Relaxed structures: HfGeTi2O8

In HfGeTi2O8, every Ti atom was replaced by Si, Nb, Sn or Ta. Each began in the structure of HfGeTi2O8, and the atoms and the lattice relaxed within its symmetry.

HfGeTi2O8 (Pmm2), unstable to distortion according to a learned potential, relaxed in r2SCAN+rVV10:
{"group": "Pmm2", "cell": {"a": 3.096, "b": 3.683, "c": 11.433}, "sites": [["Ge", "1d", 0.5, 0.5, 0.2259], ["Hf", "1a", 0, 0, 0.5172], ["O", "1b", 0, 0.5, 0.0861], ["O", "1b", 0, 0.5, 0.3084], ["O", "1b", 0, 0.5, 0.589], ["O", "1b", 0, 0.5, 0.8134], ["O", "1c", 0.5, 0, 0.1703], ["O", "1c", 0.5, 0, 0.4185], ["O", "1c", 0.5, 0, 0.67], ["O", "1c", 0.5, 0, 0.9444], ["Ti", "1a", 0, 0, 0.029], ["Ti", "1d", 0.5, 0.5, 0.7277]]}

HfGeTi2O8 (Pmm2), unstable to distortion according to a learned potential, relaxed in rVV10:
{"group": "Pmm2", "cell": {"a": 3.149, "b": 3.727, "c": 11.648}, "sites": [["Ge", "1d", 0.5, 0.5, 0.2271], ["Hf", "1a", 0, 0, 0.5178], ["O", "1b", 0, 0.5, 0.0839], ["O", "1b", 0, 0.5, 0.3103], ["O", "1b", 0, 0.5, 0.5889], ["O", "1b", 0, 0.5, 0.8122], ["O", "1c", 0.5, 0, 0.1689], ["O", "1c", 0.5, 0, 0.42], ["O", "1c", 0.5, 0, 0.6707], ["O", "1c", 0.5, 0, 0.9443], ["Ti", "1a", 0, 0, 0.0277], ["Ti", "1d", 0.5, 0.5, 0.7283]]}

HfGeSi2O8 (Pmm2), unstable to distortion according to a learned potential, relaxed in r2SCAN+rVV10:
{"group": "Pmm2", "cell": {"a": 2.9, "b": 3.495, "c": 12.176}, "sites": [["Ge", "1d", 0.5, 0.5, 0.207], ["Hf", "1a", 0, 0, 0.5336], ["O", "1b", 0, 0.5, 0.07], ["O", "1b", 0, 0.5, 0.2888], ["O", "1b", 0, 0.5, 0.6065], ["O", "1b", 0, 0.5, 0.8052], ["O", "1c", 0.5, 0, 0.1533], ["O", "1c", 0.5, 0, 0.4327], ["O", "1c", 0.5, 0, 0.6881], ["O", "1c", 0.5, 0, 0.9547], ["Si", "1a", 0, 0, 0.024], ["Si", "1d", 0.5, 0.5, 0.7361]]}

HfGeSi2O8 (Pmm2), unstable to distortion according to a learned potential, relaxed in rVV10:
{"group": "Pmm2", "cell": {"a": 2.96, "b": 3.519, "c": 12.407}, "sites": [["Ge", "1d", 0.5, 0.5, 0.21], ["Hf", "1a", 0, 0, 0.5324], ["O", "1b", 0, 0.5, 0.0679], ["O", "1b", 0, 0.5, 0.2917], ["O", "1b", 0, 0.5, 0.6053], ["O", "1b", 0, 0.5, 0.8053], ["O", "1c", 0.5, 0, 0.1532], ["O", "1c", 0.5, 0, 0.4328], ["O", "1c", 0.5, 0, 0.6886], ["O", "1c", 0.5, 0, 0.9535], ["Si", "1a", 0, 0, 0.0215], ["Si", "1d", 0.5, 0.5, 0.7379]]}

HfGeNb2O8 (Pmm2), unstable to distortion according to a learned potential, relaxed in rVV10:
{"group": "Pmm2", "cell": {"a": 3.511, "b": 3.615, "c": 10.745}, "sites": [["Ge", "1d", 0.5, 0.5, 0.2557], ["Hf", "1a", 0, 0, 0.4962], ["Nb", "1a", 0, 0, 0.0118], ["Nb", "1d", 0.5, 0.5, 0.7475], ["O", "1b", 0, 0.5, 0.0774], ["O", "1b", 0, 0.5, 0.3488], ["O", "1b", 0, 0.5, 0.6005], ["O", "1b", 0, 0.5, 0.8353], ["O", "1c", 0.5, 0, 0.146], ["O", "1c", 0.5, 0, 0.4115], ["O", "1c", 0.5, 0, 0.6659], ["O", "1c", 0.5, 0, 0.9035]]}

HfGeSn2O8 (Pmm2), unstable to distortion according to a learned potential, relaxed in rVV10:
{"group": "Pmm2", "cell": {"a": 3.498, "b": 3.588, "c": 11.077}, "sites": [["Ge", "1d", 0.5, 0.5, 0.7452], ["Hf", "1a", 0, 0, 0.5049], ["O", "1b", 0, 0.5, 0.0878], ["O", "1b", 0, 0.5, 0.3434], ["O", "1b", 0, 0.5, 0.5897], ["O", "1b", 0, 0.5, 0.8242], ["O", "1c", 0.5, 0, 0.1619], ["O", "1c", 0.5, 0, 0.4151], ["O", "1c", 0.5, 0, 0.669], ["O", "1c", 0.5, 0, 0.9088], ["Sn", "1a", 0, 0, 0.9998], ["Sn", "1d", 0.5, 0.5, 0.25]]}

HfGeTa2O8 (Pmm2), unstable to distortion according to a learned potential, relaxed in rVV10:
{"group": "Pmm2", "cell": {"a": 3.425, "b": 3.712, "c": 11.245}, "sites": [["Ge", "1d", 0.5, 0.5, 0.2854], ["Hf", "1a", 0, 0, 0.5042], ["O", "1b", 0, 0.5, 0.0587], ["O", "1b", 0, 0.5, 0.3861], ["O", "1b", 0, 0.5, 0.6091], ["O", "1b", 0, 0.5, 0.8264], ["O", "1c", 0.5, 0, 0.1101], ["O", "1c", 0.5, 0, 0.4116], ["O", "1c", 0.5, 0, 0.6624], ["O", "1c", 0.5, 0, 0.8863], ["Ta", "1a", 0, 0, 0.0147], ["Ta", "1d", 0.5, 0.5, 0.745]]}

HfGeSi2O8 (Pmm2), held on the lattice of HfGeTi2O8, relaxed in r2SCAN+rVV10:
{"group": "Pmm2", "cell": {"a": 3.096, "b": 3.683, "c": 11.433}, "sites": [["Ge", "1d", 0.5, 0.5, 0.2161], ["Hf", "1a", 0, 0, 0.5259], ["O", "1b", 0, 0.5, 0.072], ["O", "1b", 0, 0.5, 0.2978], ["O", "1b", 0, 0.5, 0.5955], ["O", "1b", 0, 0.5, 0.8033], ["O", "1c", 0.5, 0, 0.1638], ["O", "1c", 0.5, 0, 0.4268], ["O", "1c", 0.5, 0, 0.684], ["O", "1c", 0.5, 0, 0.9557], ["Si", "1a", 0, 0, 0.0256], ["Si", "1d", 0.5, 0.5, 0.7334]]}

HfGeSi2O8 (Pmm2), held on the lattice of HfGeTi2O8, relaxed in rVV10:
{"group": "Pmm2", "cell": {"a": 3.149, "b": 3.727, "c": 11.647}, "sites": [["Ge", "1d", 0.5, 0.5, 0.2179], ["Hf", "1a", 0, 0, 0.5257], ["O", "1b", 0, 0.5, 0.0709], ["O", "1b", 0, 0.5, 0.3006], ["O", "1b", 0, 0.5, 0.5948], ["O", "1b", 0, 0.5, 0.8038], ["O", "1c", 0.5, 0, 0.1624], ["O", "1c", 0.5, 0, 0.4276], ["O", "1c", 0.5, 0, 0.6839], ["O", "1c", 0.5, 0, 0.9539], ["Si", "1a", 0, 0, 0.0237], ["Si", "1d", 0.5, 0.5, 0.7348]]}
